Relaxed structures: Co4Pd3

In Co4Pd3, the spins of the Co atoms were started parallel, alternating in sign from one plane of Co to the next, or absent. Indices refer to the conventional cell of the ordered crystal (C2/m). On the cubic axes of the simpler crystal in which Co and Pd aren't told apart, (010) is of the type {110}. The atoms, the lattice and the sizes of the moments relaxed in each state.

Co4Pd3 (C2/m), spins ferromagnetic, relaxed in PBEsol (VASP):
{"group": "C2/m", "cell": {"a": 11.008, "b": 2.624, "c": 6.358, "beta": 109.25}, "sites": [["Co", "4i", 0.061, 0.5, 0.1904], ["Co", "4i", 0.136, 0, 0.933], ["Pd", "2c", 0, 0, 0.5], ["Pd", "4i", 0.2246, 0.5, 0.665]]}

Co4Pd3 (C2/m), no spin, relaxed in PBEsol (VASP):
{"group": "C2/m", "cell": {"a": 10.869, "b": 2.595, "c": 6.31, "beta": 108.84}, "sites": [["Co", "4i", 0.0593, 0.5, 0.1885], ["Co", "4i", 0.136, 0, 0.935], ["Pd", "2c", 0, 0, 0.5], ["Pd", "4i", 0.226, 0.5, 0.6669]]}
